Relaxed structures: CaMnGe2O7

One point defect at a time was put into CaMnGe2O7: O vacancy (site 2 of 4); Mn-on-Ge antisite; Ar interstitial. The perfect cell has 33 atoms. Its lattice was held, and the atoms relaxed.

A neutral O vacancy (site 2 of 4) in CaMnGe2O7 (C2), 33-atom cell, spin-polarized, relaxed in HSE06:
32
Lattice="4.2257 4.1358 -4.6219 4.2257 -4.1358 -4.6219 -5.951 0 -4.6154" pbc="T T T"
Ge 0.433 2.091 -11.226
O 1.218 -1.791 -10.392
O 4.186 -0.374 -10.423
O -0.18 0.803 -10.203
Mn 5.054 0.834 -9.302
Mn -1.758 0.881 -9.192
Ca 1.439 -0.066 -8.995
O 0.16 -3.036 -8.314
O 3.425 0.812 -8.331
O 6.071 -0.383 -8.229
O -1.151 2.333 -8.105
O -0.77 -0.376 -8.048
Ge 6.244 -1.799 -7.255
Ge 2.89 2.176 -7.345
Ge -0.648 -1.925 -7.245
O -2.193 -2.721 -6.993
O 1.281 1.465 -7.035
O 4.651 -2.522 -6.879
Ge -0.257 2.259 -6.615
Ge 3.054 -1.792 -6.543
O 0.261 -1.818 -5.766
O -3.708 -0.559 -5.761
O 3.678 2.261 -5.787
O 2.445 -3.149 -5.601
O 3.196 -0.426 -5.469
O -0.831 1.089 -5.462
Ca -5.831 0.028 -4.732
Mn -2.513 0.756 -4.745
Ca 0.845 0.001 -4.52
O -1.475 -0.463 -3.584
O 2.62 1.023 -3.615
O 1.266 -1.913 -3.473

A neutral O vacancy (site 2 of 4) in CaMnGe2O7 (C2), 33-atom cell, spin-polarized, relaxed in PBEsol:
32
Lattice="4.1947 4.105 -4.6235 4.1947 -4.105 -4.6235 -5.9563 0 -4.6619" pbc="T T T"
Ge 0.403 2.147 -11.287
O 1.107 -1.817 -10.378
O 3.992 -0.407 -10.319
O -0.165 0.833 -10.263
Mn 5.004 0.834 -9.303
Ca 1.517 -0.038 -9.111
O 0.133 -3.131 -8.276
O 3.407 0.815 -8.271
O 6.062 -0.385 -8.233
O -1.185 2.345 -8.165
O -0.691 -0.358 -8.141
Ge -0.628 -1.884 -7.286
Ge 2.849 2.193 -7.314
Ge 6.171 -1.833 -7.249
O -2.203 -2.675 -7.087
O 4.577 -2.594 -6.948
O 1.249 1.44 -6.948
Ge 2.927 -1.786 -6.742
Ge -0.337 2.237 -6.65
O 3.687 2.294 -5.774
O 0.196 -1.799 -5.746
O -3.66 -0.469 -5.747
O 2.361 -3.136 -5.647
O -0.938 0.974 -5.566
O 3.244 -0.475 -5.503
Ca 4.217 -4.01 -4.68
Mn -2.565 0.737 -4.739
Ca 0.863 0.047 -4.623
Mn 4.189 0.844 -4.617
O -1.533 -0.438 -3.619
O 2.633 0.954 -3.606
O 1.255 -1.82 -3.485

A neutral O vacancy (site 2 of 4) in CaMnGe2O7 (C2), 33-atom cell, spin-polarized, relaxed in r2SCAN:
32
Lattice="4.2136 4.1128 -4.6188 4.2136 -4.1128 -4.6188 -5.9715 0 -4.6467" pbc="T T T"
Ge 0.402 2.125 -11.259
O 1.132 -1.788 -10.382
O 4.052 -0.415 -10.336
O -0.206 0.809 -10.266
Mn 5.035 0.835 -9.296
Mn -1.774 0.859 -9.236
Ca 1.51 -0.007 -9.115
O 0.131 -3.091 -8.266
O 3.438 0.818 -8.265
O 6.098 -0.389 -8.239
O -0.735 -0.383 -8.121
O -1.171 2.334 -8.141
Ge -0.65 -1.896 -7.257
Ge 2.857 2.186 -7.311
Ge 6.221 -1.81 -7.247
O -2.204 -2.691 -6.984
O 1.255 1.452 -7.003
O 4.614 -2.538 -6.936
Ge 3 -1.787 -6.63
Ge -0.309 2.235 -6.637
O 0.226 -1.797 -5.755
O -3.731 -0.512 -5.766
O 3.663 2.277 -5.768
O 2.396 -3.157 -5.665
O -0.908 1 -5.557
O 3.199 -0.463 -5.482
Mn -2.551 0.764 -4.724
Ca 0.832 0.039 -4.556
O -1.494 -0.453 -3.596
O 2.634 0.978 -3.59
O 1.309 -1.864 -3.502
Ca 0.075 0.067 -0.086

A neutral O vacancy (site 2 of 4) in CaMnGe2O7 (C2), 33-atom cell, spin-polarized, relaxed in r2SCAN+rVV10:
32
Lattice="4.1934 4.0848 -4.6011 4.1934 -4.0848 -4.6011 -5.9722 0 -4.6556" pbc="T T T"
Ge 0.357 2.08 -11.255
O 1.124 -1.765 -10.371
O 3.991 -0.41 -10.296
O -0.244 0.762 -10.269
Ca -1.691 -3.996 -9.347
Mn 4.985 0.821 -9.258
Mn -1.793 0.858 -9.205
Ca 1.481 0 -9.092
O 0.144 -3.062 -8.241
O 6.067 -0.383 -8.235
O 3.411 0.797 -8.221
O -0.768 -0.386 -8.111
O -1.174 2.34 -8.14
Ge 2.842 2.178 -7.275
Ge -0.668 -1.891 -7.233
Ge 6.205 -1.779 -7.211
O -2.223 -2.698 -7.003
O 1.236 1.447 -6.987
O 4.595 -2.507 -6.907
Ge 2.991 -1.761 -6.584
Ge -0.329 2.227 -6.633
O -3.768 -0.533 -5.782
O 2.371 -3.145 -5.675
O 0.181 -1.78 -5.724
O 3.643 2.275 -5.733
O -0.915 0.972 -5.573
O 3.149 -0.406 -5.497
Mn -2.558 0.713 -4.765
Ca 0.825 0.057 -4.544
O -1.48 -0.441 -3.586
O 1.294 -1.853 -3.505
O 2.631 0.963 -3.548

A neutral Mn-on-Ge antisite in CaMnGe2O7 (C2), 33-atom cell, spin-polarized, relaxed in HSE06:
33
Lattice="4.2257 4.1358 -4.6219 4.2257 -4.1358 -4.6219 -5.951 0 -4.6154" pbc="T T T"
O 1.152 -1.789 -10.421
O 4.024 -0.388 -10.297
O -0.097 0.967 -10.201
Ca 1.622 0.013 -9.166
Ca 8.386 -0.014 -9.198
Mn 5.018 0.845 -9.231
Mn -1.676 0.855 -9.214
O 0.04 -3.183 -8.34
O 6.027 -0.443 -8.201
O 3.454 0.867 -8.195
O 2.175 -1.849 -8.058
O -0.625 -0.392 -8.129
O -1.124 2.297 -8.083
Ge -0.568 -1.914 -7.301
Ge 6.208 -1.914 -7.283
Mn 2.894 2.286 -7.312
O -2.185 -2.612 -7.078
O 4.646 -2.69 -6.939
O 1.32 1.535 -6.887
Ge -3.73 -1.878 -6.605
Ge 3.091 -1.931 -6.584
Ge -0.293 2.247 -6.554
O 0.191 -1.871 -5.732
O -3.538 -0.396 -5.725
O 3.684 2.211 -5.743
O 2.399 -3.183 -5.567
O 3.267 -0.494 -5.62
O -0.9 0.972 -5.515
Ca 1.018 0.007 -4.8
Mn -2.575 0.868 -4.65
O -1.734 -0.436 -3.588
O 2.671 0.946 -3.647
O 1.238 -1.795 -3.436

A neutral Mn-on-Ge antisite in CaMnGe2O7 (C2), 33-atom cell, spin-polarized, relaxed in PBEsol:
33
Lattice="4.1947 4.105 -4.6235 4.1947 -4.105 -4.6235 -5.9563 0 -4.6619" pbc="T T T"
O 1.124 -1.747 -10.443
O 3.941 -0.369 -10.317
O -0.17 0.931 -10.286
Mn -1.724 0.843 -9.258
Mn 4.96 0.821 -9.259
Ca 1.548 0.048 -9.18
O 0.034 -3.208 -8.334
O -0.624 -0.376 -8.169
O 5.988 -0.433 -8.231
O 3.414 0.803 -8.185
O 2.138 -1.812 -8.098
O -1.177 2.311 -8.145
Ge -0.579 -1.901 -7.322
Ge 6.181 -1.886 -7.266
Mn 2.911 2.244 -7.341
O -2.221 -2.614 -7.174
O 1.299 1.524 -6.958
O 4.613 -2.693 -6.918
Ge -3.764 -1.86 -6.675
Ge 3.045 -1.901 -6.61
Ge -0.329 2.243 -6.614
O 3.601 2.233 -5.757
O 0.145 -1.842 -5.724
O -3.561 -0.403 -5.731
O 2.355 -3.176 -5.599
O 3.2 -0.48 -5.604
O -0.916 0.942 -5.571
Ca 0.982 0.03 -4.798
Mn -2.571 0.854 -4.674
Ca 4.155 -4.082 -4.614
O -1.651 -0.453 -3.598
O 2.651 0.9 -3.613
O 1.147 -1.758 -3.43

A neutral Mn-on-Ge antisite in CaMnGe2O7 (C2), 33-atom cell, spin-polarized, relaxed in r2SCAN:
33
Lattice="4.2136 4.1128 -4.6188 4.2136 -4.1128 -4.6188 -5.9715 0 -4.6467" pbc="T T T"
O 1.107 -1.757 -10.43
O 3.983 -0.386 -10.309
O -0.155 0.941 -10.263
Ca 1.579 0.045 -9.18
Ca 8.387 0.02 -9.22
Mn -1.716 0.844 -9.237
Mn 4.992 0.828 -9.244
O 0.036 -3.189 -8.316
O -0.635 -0.389 -8.152
O 6.018 -0.444 -8.217
O 3.441 0.815 -8.176
O 2.168 -1.816 -8.084
O -1.149 2.307 -8.122
Ge -0.589 -1.902 -7.304
Ge 6.197 -1.896 -7.265
Mn 2.907 2.254 -7.32
O -2.218 -2.606 -7.124
O 4.629 -2.685 -6.934
O 1.304 1.515 -6.929
Ge -3.764 -1.866 -6.647
Ge 3.068 -1.91 -6.602
Ge -0.31 2.239 -6.598
O 0.149 -1.846 -5.724
O -3.578 -0.407 -5.726
O 3.63 2.223 -5.736
O 2.374 -3.173 -5.597
O 3.231 -0.494 -5.604
O -0.924 0.956 -5.568
Ca 0.984 0.032 -4.785
Mn -2.582 0.863 -4.665
O -1.691 -0.445 -3.598
O 2.667 0.916 -3.608
O 1.193 -1.77 -3.428

A neutral Mn-on-Ge antisite in CaMnGe2O7 (C2), 33-atom cell, spin-polarized, relaxed in r2SCAN+rVV10:
33
Lattice="4.1934 4.0848 -4.6011 4.1934 -4.0848 -4.6011 -5.9722 0 -4.6556" pbc="T T T"
O 1.065 -1.739 -10.395
O 3.938 -0.379 -10.286
O -0.188 0.919 -10.266
Ca 1.558 0.07 -9.166
Mn -1.736 0.832 -9.225
Mn 4.947 0.811 -9.218
O 0.025 -3.185 -8.28
O 5.993 -0.449 -8.2
O 2.143 -1.793 -8.074
O -0.639 -0.378 -8.141
O 3.431 0.757 -8.121
O -1.169 2.301 -8.123
Ge -0.605 -1.886 -7.288
Mn 2.929 2.239 -7.309
O -2.246 -2.581 -7.15
Ge 6.173 -1.887 -7.229
O 4.601 -2.678 -6.918
O 1.303 1.514 -6.936
Ge -3.789 -1.847 -6.656
Ge 3.043 -1.893 -6.596
Ge -0.312 2.229 -6.612
O 0.104 -1.83 -5.695
O -3.59 -0.404 -5.715
O 3.598 2.207 -5.7
O 2.34 -3.153 -5.595
O 3.21 -0.503 -5.565
O -0.938 0.95 -5.585
Ca 0.963 0.052 -4.771
Mn -2.584 0.858 -4.664
Ca 4.153 -4.044 -4.59
O -1.671 -0.436 -3.612
O 2.663 0.883 -3.57
O 1.127 -1.743 -3.399

A neutral Ar interstitial in CaMnGe2O7 (C2), 33-atom cell, spin-polarized, relaxed in HSE06:
34
Lattice="4.2257 4.1358 -4.6219 4.2257 -4.1358 -4.6219 -5.951 0 -4.6154" pbc="T T T"
O 0.566 -1.715 -10.387
O -0.074 1.037 -10.156
Ca 2.144 -0.138 -9.995
Mn 5.732 1.149 -8.998
O 3.862 0.938 -8.6
O -0.108 -2.982 -8.214
O -1.299 2.215 -8.175
O 1.732 -1.31 -8.141
O -1.152 -0.241 -8.108
O 6.619 -0.128 -7.976
O 1.272 1.503 -7.74
O 4.433 -2.105 -7.536
Ge 6.136 -1.732 -7.44
Ge 2.88 1.14 -7.183
Ge -0.293 -1.633 -7.121
Ge -0.415 1.133 -7.067
Ge 2.753 -2.056 -6.814
O -1.817 -2.285 -6.384
Ge -3.483 -1.763 -6.311
O 0.168 -0.236 -6.121
O 3.155 -0.234 -6.101
O 0.995 -2.36 -5.967
O 3.631 2.268 -6.042
Ar 1.007 3.266 -5.752
O -3.552 -0.201 -5.594
O -1.214 1.758 -5.584
O 3.118 -2.705 -5.189
Mn 4.107 0.954 -4.779
Ca -5.684 -0.103 -4.721
Mn -2.772 1.259 -4.581
Ca 0.299 0.044 -4.001
O 2.408 1.13 -3.932
O 1.707 -1.6 -3.283
O -1.773 0.502 -3.245

A neutral Ar interstitial in CaMnGe2O7 (C2), 33-atom cell, spin-polarized, relaxed in PBEsol:
34
Lattice="4.1947 4.105 -4.6235 4.1947 -4.105 -4.6235 -5.9563 0 -4.6619" pbc="T T T"
O 0.48 -1.701 -10.392
O -0.11 1.012 -10.175
Ca 2.087 -0.138 -10.013
Mn 5.677 1.132 -9.001
O 3.813 0.909 -8.634
O -0.141 -3.029 -8.229
O 1.645 -1.297 -8.157
O -1.392 2.221 -8.202
O -1.206 -0.246 -8.15
O 6.594 -0.098 -7.946
O 1.233 1.55 -7.826
O 4.387 -2.085 -7.583
Ge 6.109 -1.727 -7.429
Ge -0.289 -1.62 -7.183
Ge 2.831 1.152 -7.206
Ge -0.452 1.152 -7.115
Ge 2.713 -2.045 -6.829
O -1.812 -2.276 -6.399
Ge -3.489 -1.76 -6.371
O 0.18 -0.209 -6.166
O 3.111 -0.226 -6.104
O 3.613 2.273 -6.058
O 0.963 -2.357 -5.976
O -3.557 -0.175 -5.666
Ar 1.014 3.211 -5.725
O -1.238 1.766 -5.598
O 3.102 -2.674 -5.187
Ca -5.683 -0.103 -4.795
Mn 4.066 0.942 -4.788
Mn -2.788 1.222 -4.619
Ca 0.275 0.035 -4.043
O 2.365 1.097 -3.955
O 1.674 -1.575 -3.286
O -1.782 0.475 -3.273

A neutral Ar interstitial in CaMnGe2O7 (C2), 33-atom cell, spin-polarized, relaxed in r2SCAN:
34
Lattice="4.2136 4.1128 -4.6188 4.2136 -4.1128 -4.6188 -5.9715 0 -4.6467" pbc="T T T"
O 0.486 -1.712 -10.384
O -0.104 1.017 -10.185
Ca 2.108 -0.142 -10.013
Mn 5.716 1.138 -8.992
O 3.838 0.94 -8.609
O -0.134 -3.011 -8.203
O -1.342 2.214 -8.198
O 1.681 -1.298 -8.146
O -1.183 -0.253 -8.134
O 6.621 -0.123 -7.956
O 1.245 1.52 -7.788
O 4.403 -2.075 -7.568
Ge 6.114 -1.727 -7.421
Ge 2.848 1.153 -7.195
Ge -0.295 -1.626 -7.144
Ge -0.444 1.14 -7.099
Ge 2.73 -2.041 -6.823
O -1.819 -2.269 -6.386
Ge -3.491 -1.762 -6.347
O 0.161 -0.215 -6.144
O 3.118 -0.227 -6.108
O 3.614 2.274 -6.052
O 0.981 -2.346 -5.97
Ar 0.991 3.232 -5.732
O -3.563 -0.196 -5.633
O -1.252 1.759 -5.609
O 3.119 -2.679 -5.196
Ca -5.696 -0.1 -4.774
Mn 4.089 0.942 -4.781
Mn -2.796 1.232 -4.6
Ca 0.283 0.023 -4.015
O 2.388 1.11 -3.928
O 1.716 -1.579 -3.282
O -1.783 0.483 -3.255

A neutral Ar interstitial in CaMnGe2O7 (C2), 33-atom cell, spin-polarized, relaxed in r2SCAN+rVV10:
34
Lattice="4.1934 4.0848 -4.6011 4.1934 -4.0848 -4.6011 -5.9722 0 -4.6556" pbc="T T T"
O 0.432 -1.705 -10.348
O -0.134 1.003 -10.171
Ca 2.078 -0.143 -9.994
Mn 5.687 1.124 -8.958
O 3.81 0.933 -8.588
O -0.151 -3.024 -8.168
O -1.377 2.207 -8.192
O 1.643 -1.289 -8.126
O -1.206 -0.258 -8.126
O 6.601 -0.119 -7.913
O 1.22 1.534 -7.798
O 4.372 -2.054 -7.556
Ge 6.085 -1.72 -7.382
Ge 2.813 1.159 -7.182
Ge -0.298 -1.615 -7.138
Ge -0.465 1.143 -7.101
Ge 2.704 -2.027 -6.806
O -1.819 -2.247 -6.366
Ge -3.492 -1.756 -6.354
O 0.162 -0.197 -6.147
O 3.084 -0.221 -6.094
O 3.591 2.269 -6.037
O 0.967 -2.327 -5.95
Ar 0.978 3.197 -5.701
O -3.562 -0.189 -5.647
O -1.275 1.753 -5.609
O 3.106 -2.653 -5.177
Ca -5.688 -0.092 -4.799
Mn 4.062 0.931 -4.768
Mn -2.805 1.212 -4.596
Ca 0.27 0.012 -4.018
O 2.37 1.093 -3.913
O 1.711 -1.564 -3.273
O -1.787 0.466 -3.252
